Computed properties of SbTaAs2F2 (P-6m2)

This crystal was modelled from SbNbAs2Cl2 (P-6m2; itself made from MoS2 by substitution) by replacing Cl by F, then replacing Nb by Ta.

Method
PBE+D3(BJ): plane-wave DFT (GPAW), gave the structure

Computing times, on virtual CPUs of a shared server
Method | k-points | One run
PBE+D3(BJ) (GPAW) | 14×14×3 | 2.7 min on 2 CPUs
r2SCAN+rVV10 (VASP) | 14×14×3 | not given
One run is the wall time to compute the 6-atom cell from scratch, at fixed geometry with those k-points, plus any analysis of its bands, orbitals and charges, which differs between methods.

A machine-learned potential finds that this structure, once disturbed, distorts and gains at least 135 meV per atom. The density of states is a broadened average over interpolated bands, and can be 20% or more from the value at the Fermi level itself.

Properties
Method | Formation energy (eV/atom) | Volume per atom (Å³) | Density of states at E_F (states/eV per atom)
PBE+D3(BJ) | −0.758 | 17.57 | 0.27

It has no band gap in PBE+D3(BJ), and the states at the Fermi level are mainly Ta d and As p.

Structure
The crystal is hexagonal (P-6m2). Its primitive cell in POSCAR format:
SbTaAs2F2
1.0
3.0686 0 0
-1.5343 2.6575 0
0 0 12.9287
F As Ta Sb
2 2 1 1
Direct
0.3333 0.6667 0.1298
0.3333 0.6667 0.8702
0.6667 0.3333 0.3388
0.6667 0.3333 0.6612
0.3333 0.6667 0.5
0.6667 0.3333 0